Relaxed structures: LaAuO2

The amount of Ni in LaAuO2 was varied, by putting it in place of one Au atom in cells of 28 and 16 atoms. In each cell the atoms and the lattice relaxed.

LaAuO2 (R-3m), relaxed in PBEsol (Quantum ESPRESSO):
{"group": "R-3m", "cell": {"a": 3.854, "c": 17.713}, "sites": [["Au", "3a", 0, 0, 0], ["La", "3b", 0, 0, 0.5], ["O", "6c", 0, 0, 0.1126]]}

Ni substituting for Au in LaAuO2 (R-3m), 14.3% Ni, spin-polarized, relaxed in PBEsol (Quantum ESPRESSO):
{"group": "R-3", "cell": {"a": 10.181, "c": 17.505}, "sites": [["Au", "18f", 0.0421, 0.8112, 0.6682], ["La", "3b", 0, 0, 0.5], ["La", "18f", 0.0473, 0.8092, 0.158], ["Ni", "3a", 0, 0, 0], ["O", "6c", 0, 0, 0.1005], ["O", "18f", 0.0394, 0.8038, 0.5543], ["O", "18f", 0.045, 0.8173, 0.7822]]}

Ni substituting for Au in LaAuO2 (R-3m), 25% Ni, spin-polarized, relaxed in PBEsol (Quantum ESPRESSO):
{"group": "R-3m", "cell": {"a": 7.722, "c": 17.335}, "sites": [["Au", "9e", 0, 0.5, 0], ["La", "3b", 0, 0, 0.5], ["La", "9d", 0, 0.5, 0.5], ["Ni", "3a", 0, 0, 0], ["O", "6c", 0, 0, 0.103], ["O", "18h", 0.0022, 0.5011, 0.8854]]}
